Relaxed structures: RuSi

In RuSi, one Si atom in 16 was replaced by Cu, Au or Pb. All runs used one cell of 32 atoms, in which the atoms and the lattice relaxed.

RuSi (Pm-3m), relaxed in rev-vdW-DF2 (CP2K):
{"group": "Pm-3m", "cell": {"a": 2.941}, "sites": [["Ru", "1a", 0, 0, 0], ["Si", "1b", 0.5, 0.5, 0.5]]}

Cu substituting for Si in RuSi (Pm-3m), 1 in 16, relaxed in r2SCAN (our DFT code):
{"group": "Fm-3m", "cell": {"a": 11.647}, "sites": [["Cu", "4a", 0, 0, 0], ["Ru", "32f", 0.124, 0.124, 0.376], ["Ru", "32f", 0.1278, 0.1278, 0.1278], ["Si", "4b", 0, 0, 0.5], ["Si", "8c", 0.25, 0.25, 0.25], ["Si", "24d", 0, 0.25, 0.25], ["Si", "24e", 0, 0, 0.2461]]}

Cu substituting for Si in RuSi (Pm-3m), 1 in 16, relaxed in PBEsol (our DFT code):
{"group": "Fm-3m", "cell": {"a": 11.633}, "sites": [["Cu", "4a", 0, 0, 0], ["Ru", "32f", 0.1241, 0.1241, 0.3759], ["Ru", "32f", 0.1275, 0.1275, 0.1275], ["Si", "4b", 0, 0, 0.5], ["Si", "8c", 0.25, 0.25, 0.25], ["Si", "24d", 0, 0.25, 0.25], ["Si", "24e", 0, 0, 0.246]]}

Cu substituting for Si in RuSi (Pm-3m), 1 in 16, relaxed in r2SCAN+SOC (our DFT code):
{"group": "Fm-3m", "cell": {"a": 11.647}, "sites": [["Cu", "4a", 0, 0, 0], ["Ru", "32f", 0.124, 0.124, 0.376], ["Ru", "32f", 0.1278, 0.1278, 0.1278], ["Si", "4b", 0, 0, 0.5], ["Si", "8c", 0.25, 0.25, 0.25], ["Si", "24d", 0, 0.25, 0.25], ["Si", "24e", 0, 0, 0.2462]]}

Cu substituting for Si in RuSi (Pm-3m), 1 in 16, relaxed in HSE06 (our DFT code):
{"group": "Fm-3m", "cell": {"a": 11.599}, "sites": [["Cu", "4a", 0, 0, 0], ["Ru", "32f", 0.1239, 0.1239, 0.3761], ["Ru", "32f", 0.1283, 0.1283, 0.1283], ["Si", "4b", 0, 0, 0.5], ["Si", "8c", 0.25, 0.25, 0.25], ["Si", "24d", 0, 0.25, 0.25], ["Si", "24e", 0, 0, 0.2459]]}

Cu substituting for Si in RuSi (Pm-3m), 1 in 16, relaxed in HISS (our DFT code):
{"group": "Fm-3m", "cell": {"a": 11.542}, "sites": [["Cu", "4a", 0, 0, 0], ["Ru", "32f", 0.1239, 0.1239, 0.3761], ["Ru", "32f", 0.1285, 0.1285, 0.1285], ["Si", "4b", 0, 0, 0.5], ["Si", "8c", 0.25, 0.25, 0.25], ["Si", "24d", 0, 0.25, 0.25], ["Si", "24e", 0, 0, 0.246]]}

Au substituting for Si in RuSi (Pm-3m), 1 in 16, relaxed in r2SCAN (our DFT code):
{"group": "Fm-3m", "cell": {"a": 11.722}, "sites": [["Au", "4a", 0, 0, 0], ["Ru", "32f", 0.1235, 0.1235, 0.3765], ["Ru", "32f", 0.1303, 0.1303, 0.1303], ["Si", "4b", 0, 0, 0.5], ["Si", "8c", 0.25, 0.25, 0.25], ["Si", "24d", 0, 0.25, 0.25], ["Si", "24e", 0, 0, 0.2506]]}

Au substituting for Si in RuSi (Pm-3m), 1 in 16, relaxed in PBEsol (our DFT code):
{"group": "Fm-3m", "cell": {"a": 11.705}, "sites": [["Au", "4a", 0, 0, 0], ["Ru", "32f", 0.1237, 0.1237, 0.3763], ["Ru", "32f", 0.1298, 0.1298, 0.1298], ["Si", "4b", 0, 0, 0.5], ["Si", "8c", 0.25, 0.25, 0.25], ["Si", "24d", 0, 0.25, 0.25], ["Si", "24e", 0, 0, 0.2502]]}

Au substituting for Si in RuSi (Pm-3m), 1 in 16, relaxed in r2SCAN+SOC (our DFT code):
{"group": "Fm-3m", "cell": {"a": 11.722}, "sites": [["Au", "4a", 0, 0, 0], ["Ru", "32f", 0.1235, 0.1235, 0.3765], ["Ru", "32f", 0.1301, 0.1301, 0.1301], ["Si", "4b", 0, 0, 0.5], ["Si", "8c", 0.25, 0.25, 0.25], ["Si", "24d", 0, 0.25, 0.25], ["Si", "24e", 0, 0, 0.2506]]}

Au substituting for Si in RuSi (Pm-3m), 1 in 16, relaxed in HSE06 (our DFT code):
{"group": "Fm-3m", "cell": {"a": 11.672}, "sites": [["Au", "4a", 0, 0, 0], ["Ru", "32f", 0.1234, 0.1234, 0.3766], ["Ru", "32f", 0.1306, 0.1306, 0.1306], ["Si", "4b", 0, 0, 0.5], ["Si", "8c", 0.25, 0.25, 0.25], ["Si", "24d", 0, 0.25, 0.25], ["Si", "24e", 0, 0, 0.2505]]}

Au substituting for Si in RuSi (Pm-3m), 1 in 16, relaxed in HISS (our DFT code):
{"group": "Fm-3m", "cell": {"a": 11.615}, "sites": [["Au", "4a", 0, 0, 0], ["Ru", "32f", 0.1234, 0.1234, 0.3766], ["Ru", "32f", 0.1308, 0.1308, 0.1308], ["Si", "4b", 0, 0, 0.5], ["Si", "8c", 0.25, 0.25, 0.25], ["Si", "24d", 0, 0.25, 0.25], ["Si", "24e", 0, 0, 0.2505]]}

Pb substituting for Si in RuSi (Pm-3m), 1 in 16, relaxed in r2SCAN (our DFT code):
{"group": "Fm-3m", "cell": {"a": 11.776}, "sites": [["Pb", "4a", 0, 0, 0], ["Ru", "32f", 0.1238, 0.1238, 0.3762], ["Ru", "32f", 0.1304, 0.1304, 0.1304], ["Si", "4b", 0, 0, 0.5], ["Si", "8c", 0.25, 0.25, 0.25], ["Si", "24d", 0, 0.25, 0.25], ["Si", "24e", 0, 0, 0.2562]]}

Pb substituting for Si in RuSi (Pm-3m), 1 in 16, relaxed in PBEsol (our DFT code):
{"group": "Fm-3m", "cell": {"a": 11.759}, "sites": [["Pb", "4a", 0, 0, 0], ["Ru", "32f", 0.124, 0.124, 0.376], ["Ru", "32f", 0.1302, 0.1302, 0.1302], ["Si", "4b", 0, 0, 0.5], ["Si", "8c", 0.25, 0.25, 0.25], ["Si", "24d", 0, 0.25, 0.25], ["Si", "24e", 0, 0, 0.2556]]}

Pb substituting for Si in RuSi (Pm-3m), 1 in 16, relaxed in r2SCAN+SOC (our DFT code):
{"group": "Fm-3m", "cell": {"a": 11.776}, "sites": [["Pb", "4a", 0, 0, 0], ["Ru", "32f", 0.1239, 0.1239, 0.3761], ["Ru", "32f", 0.1303, 0.1303, 0.1303], ["Si", "4b", 0, 0, 0.5], ["Si", "8c", 0.25, 0.25, 0.25], ["Si", "24d", 0, 0.25, 0.25], ["Si", "24e", 0, 0, 0.2562]]}

Pb substituting for Si in RuSi (Pm-3m), 1 in 16, relaxed in HSE06 (our DFT code):
{"group": "Fm-3m", "cell": {"a": 11.723}, "sites": [["Pb", "4a", 0, 0, 0], ["Ru", "32f", 0.1239, 0.1239, 0.3761], ["Ru", "32f", 0.1302, 0.1302, 0.1302], ["Si", "4b", 0, 0, 0.5], ["Si", "8c", 0.25, 0.25, 0.25], ["Si", "24d", 0, 0.25, 0.25], ["Si", "24e", 0, 0, 0.2563]]}

Pb substituting for Si in RuSi (Pm-3m), 1 in 16, relaxed in HISS (our DFT code):
{"group": "Fm-3m", "cell": {"a": 11.663}, "sites": [["Pb", "4a", 0, 0, 0], ["Ru", "32f", 0.1239, 0.1239, 0.3761], ["Ru", "32f", 0.1302, 0.1302, 0.1302], ["Si", "4b", 0, 0, 0.5], ["Si", "8c", 0.25, 0.25, 0.25], ["Si", "24d", 0, 0.25, 0.25], ["Si", "24e", 0, 0, 0.2563]]}

Pb substituting for Si in RuSi (Pm-3m), 1 in 16, relaxed in rev-vdW-DF2 (CP2K):
{"group": "Fm-3m", "cell": {"a": 11.9}, "sites": [["Pb", "4a", 0, 0, 0], ["Ru", "32f", 0.1238, 0.1238, 0.3762], ["Ru", "32f", 0.131, 0.131, 0.131], ["Si", "4b", 0, 0, 0.5], ["Si", "8c", 0.25, 0.25, 0.25], ["Si", "24d", 0, 0.25, 0.25], ["Si", "24e", 0, 0, 0.2565]]}
